Y4Co4SiGe3 (I4mm)

Y4Co4SiGe3 was built from YCoSi (P4/nmm) by replacing 75% of the Si by Ge in an ordered pattern.

How was it computed?
r2SCAN: meta-GGA DFT, gave the structure
PBEsol: plane-wave DFT, relaxed for itself
PET-OMat-S: machine-learned potential, relaxed for itself

Computing times, on virtual CPUs of a shared AMD EPYC server
Method | k-points | One run
r2SCAN | 6×6×6 | 85 s on 1 CPU
PBEsol | 6×6×6 | 62 s on 1 CPU
PET-OMat-S | n/a | under 1 s on 1 CPU
One run is the wall time to compute the 12-atom cell from scratch, at fixed geometry with those k-points, plus any analysis of its bands, orbitals and charges, which differs between methods.

The properties listed below are for a state with no moment on Co. The density of states is a broadened average over interpolated bands, and can be 20% or more from the value at the Fermi level itself.

Where are the atoms?
The crystal is tetragonal (I4mm). Its primitive cell in extended XYZ format, in Å:
12
Lattice="-3.98 3.98 0 -3.98 -3.98 0 3.98 0 6.763" pbc="T T T"
Ge 1.99 0 5.407
Ge -1.99 0 5.407
Ge -3.98 1.99 1.373
Si -3.98 -1.99 1.26
Co -3.98 -3.961 0.019
Co -3.98 -0.019 0.019
Co -2.009 -1.99 0.019
Co -5.951 -1.99 0.019
Y -5.97 0 2.108
Y -1.99 0 2.108
Y 0 1.99 4.653
Y 0 -1.99 4.663

What is known of its stability?
At 0 K, r2SCAN finds no imaginary vibration at the zone centre. Its r2SCAN energy of mixing from YCoSi and YCoGe in the P4/nmm structure is +3 meV/atom.

What does the calculation predict?
Formation energy (eV/atom): r2SCAN gives −0.651, PBEsol gives −0.745, PET-OMat-S gives −0.687
Volume per atom (Å³): r2SCAN gives 17.86, PBEsol gives 17.32, PET-OMat-S gives 18.07
Bulk modulus (GPa): PBEsol gives 104, PET-OMat-S gives 87
Density of states within 0.4 eV of E_F (states/eV per atom): r2SCAN gives 0.77, PBEsol gives 0.90

It has no band gap in r2SCAN, and the states at the Fermi level are mainly Co d and Y d.